Relaxed structures: Fe6AlAsN2

In Fe6AlAsN2, every As atom was replaced by P, Sb or Bi. Each began in the structure of Fe6AlAsN2, and the atoms and the lattice relaxed within its symmetry.

Fe6AlSbN2 (I-42m), held on the lattice of Fe6AlAsN2, spin-polarized, relaxed in PBE (VASP) (doubtful: the cell's symmetry or starting geometry may have kept it from a lower structure):
{"group": "I-42m", "cell": {"a": 5.198, "c": 7.772}, "sites": [["Al", "2a", 0, 0, 0], ["Fe", "4c", 0, 0.5, 0], ["Fe", "8i", 0.2497, 0.2497, 0.2499], ["N", "4d", 0, 0.5, 0.25], ["Sb", "2b", 0, 0, 0.5]]}
